Crystal record: SrMgHfPbO6 (Pmm2)

This crystal was modelled from Ba2HfTiO6 (Pm; itself made from BaTiO3 by substitution) by replacing Ba by Sr, then replacing 50% of the Sr by Mg in an ordered pattern, then replacing Ti by Pb.

We optimised the atoms and lattice with plane-wave PBEsol in VASP, keeping the symmetry. We then ran the hybrid r2SCANh (VASP) on the result. For comparison we relaxed it with the machine-learned potential SevenNet-0+D3(BJ).

Computing times, on virtual CPUs of a shared server
Method | k-points | One run
PBEsol (VASP) | 6×5×5 | 5 min on 1 CPU
LAK (VASP) | 6×5×5 | 5.5 min on 4 CPUs
r2SCANh (VASP) | 3×3×3 | 7.7 min on 4 CPUs
SevenNet-0+D3(BJ) | n/a | under 1 s on 1 CPU
One run is the wall time to compute the 10-atom cell from scratch, at fixed geometry with those k-points, plus any analysis of its bands, orbitals and charges, which differs between methods.

A machine-learned potential finds that this structure, once disturbed, distorts and gains at least 133 meV per atom. The r2SCANh k-mesh misses a band edge, which was reached by a step of 0.23 eV along the PBEsol bands. Spin-orbit coupling is left out of the properties listed below, though the crystal holds Pb.

{"space_group": "Pmm2 (No. 25)", "abc_angstrom": [5.813, 5.88, 4.254], "angles": [90, 90, 90], "sites": [["O", "1a", 0, 0, 0.024], ["O", "4i", 0.2485, 0.2635, 0.5794], ["O", "1d", 0.5, 0.5, 0.0412], ["Pb", "1a", 0, 0, 0.5075], ["Mg", "1b", 0, 0.5, 0.7072], ["Sr", "1c", 0.5, 0, 0.9607], ["Hf", "1d", 0.5, 0.5, 0.4997]]}

Property | PBEsol | r2SCANh | SevenNet-0+D3(BJ)
Band gap (eV) | 1.33 | 2.55 | n/a
Formation energy (eV/atom) | −2.359 | n/a | −2.368
Volume per atom (Å³) | 14.54 | n/a | 14.82
Harmonic-mean electron mass (m_e) | 0.453 | n/a | n/a

In PBEsol the gap is indirect; the valence edge is mainly O p.

At 0 K, SevenNet-0+D3(BJ) finds it unstable, with imaginary vibration at the zone centre (down to 103i cm⁻¹).